Relaxed structures: Co3Pd

In Co3Pd, every Pd atom was replaced by Rh or Ag. Each began in the structure of Co3Pd, and the atoms and the lattice relaxed within its symmetry.

Co3Rh (P-6m2), spin-polarized, relaxed in PBEsol (VASP):
{"group": "P-6m2", "cell": {"a": 2.553, "c": 8.072}, "sites": [["Co", "1e", "2/3", "1/3", 0], ["Co", "2h", "1/3", "2/3", 0.2391], ["Rh", "1f", "2/3", "1/3", 0.5]]}

Co3Ag (P-6m2), held on the lattice of Co3Pd, spin-polarized, relaxed in PBEsol (VASP):
{"group": "P-6m2", "cell": {"a": 2.563, "c": 8.146}, "sites": [["Ag", "1f", "2/3", "1/3", 0.5], ["Co", "1e", "2/3", "1/3", 0], ["Co", "2h", "1/3", "2/3", 0.2267]]}
